Relaxed structures: TiNbCo5Al

In TiNbCo5Al, one Ti atom in 4 was replaced by V or Zr. All runs used one cell of 32 atoms, in which the atoms and the lattice relaxed.

TiNbCo5Al (P4/mmm), spin-polarized, relaxed in r2SCAN+rVV10:
{"group": "P4/mmm", "cell": {"a": 3.803, "c": 6.552}, "sites": [["Al", "1d", 0.5, 0.5, 0.5], ["Co", "1c", 0.5, 0.5, 0], ["Co", "4i", 0, 0.5, 0.2617], ["Nb", "1a", 0, 0, 0], ["Ti", "1b", 0, 0, 0.5]]}

V substituting for Ti in TiNbCo5Al (P4/mmm), 1 in 4, spin-polarized, relaxed in r2SCAN:
{"group": "I4/mmm", "cell": {"a": 7.615, "c": 13.117}, "sites": [["Al", "8h", 0.2493, 0.2493, 0], ["Co", "8f", 0.25, 0.25, 0.25], ["Co", "16n", 0, 0.2465, 0.117], ["Co", "16n", 0, 0.2504, 0.381], ["Nb", "4d", 0, 0.5, 0.25], ["Nb", "4e", 0, 0, 0.2503], ["Ti", "2b", 0, 0, 0.5], ["Ti", "4c", 0, 0.5, 0], ["V", "2a", 0, 0, 0]]}

V substituting for Ti in TiNbCo5Al (P4/mmm), 1 in 4, spin-polarized, relaxed in PBEsol:
{"group": "I4/mmm", "cell": {"a": 7.514, "c": 13.22}, "sites": [["Al", "8h", 0.249, 0.249, 0], ["Co", "8f", 0.25, 0.25, 0.25], ["Co", "16n", 0, 0.2458, 0.1184], ["Co", "16n", 0, 0.2508, 0.3802], ["Nb", "4d", 0, 0.5, 0.25], ["Nb", "4e", 0, 0, 0.2508], ["Ti", "2b", 0, 0, 0.5], ["Ti", "4c", 0, 0.5, 0], ["V", "2a", 0, 0, 0]]}

V substituting for Ti in TiNbCo5Al (P4/mmm), 1 in 4, spin-polarized, relaxed in r2SCAN+rVV10:
{"group": "I4/mmm", "cell": {"a": 7.59, "c": 13.095}, "sites": [["Al", "8h", 0.2493, 0.2493, 0], ["Co", "8f", 0.25, 0.25, 0.25], ["Co", "16n", 0, 0.2466, 0.1172], ["Co", "16n", 0, 0.2504, 0.381], ["Nb", "4d", 0, 0.5, 0.25], ["Nb", "4e", 0, 0, 0.2503], ["Ti", "2b", 0, 0, 0.5], ["Ti", "4c", 0, 0.5, 0], ["V", "2a", 0, 0, 0]]}

Zr substituting for Ti in TiNbCo5Al (P4/mmm), 1 in 4, spin-polarized, relaxed in r2SCAN:
{"group": "I4/mmm", "cell": {"a": 7.661, "c": 13.239}, "sites": [["Al", "8h", 0.2464, 0.2464, 0.5], ["Co", "8f", 0.25, 0.25, 0.25], ["Co", "16n", 0, 0.2496, 0.3803], ["Co", "16n", 0, 0.2554, 0.1224], ["Nb", "4d", 0, 0.5, 0.25], ["Nb", "4e", 0, 0, 0.251], ["Ti", "2b", 0, 0, 0.5], ["Ti", "4c", 0, 0.5, 0], ["Zr", "2a", 0, 0, 0]]}

Zr substituting for Ti in TiNbCo5Al (P4/mmm), 1 in 4, spin-polarized, relaxed in PBEsol:
{"group": "I4/mmm", "cell": {"a": 7.573, "c": 13.305}, "sites": [["Al", "8h", 0.2461, 0.2461, 0.5], ["Co", "8f", 0.25, 0.25, 0.25], ["Co", "16n", 0, 0.2494, 0.379], ["Co", "16n", 0, 0.2556, 0.123], ["Nb", "4d", 0, 0.5, 0.25], ["Nb", "4e", 0, 0, 0.2504], ["Ti", "2b", 0, 0, 0.5], ["Ti", "4c", 0, 0.5, 0], ["Zr", "2a", 0, 0, 0]]}

Zr substituting for Ti in TiNbCo5Al (P4/mmm), 1 in 4, spin-polarized, relaxed in r2SCAN+rVV10:
{"group": "I4/mmm", "cell": {"a": 7.637, "c": 13.213}, "sites": [["Al", "8h", 0.2464, 0.2464, 0.5], ["Co", "8f", 0.25, 0.25, 0.25], ["Co", "16n", 0, 0.2496, 0.3803], ["Co", "16n", 0, 0.2553, 0.1224], ["Nb", "4d", 0, 0.5, 0.25], ["Nb", "4e", 0, 0, 0.2509], ["Ti", "2b", 0, 0, 0.5], ["Ti", "4c", 0, 0.5, 0], ["Zr", "2a", 0, 0, 0]]}
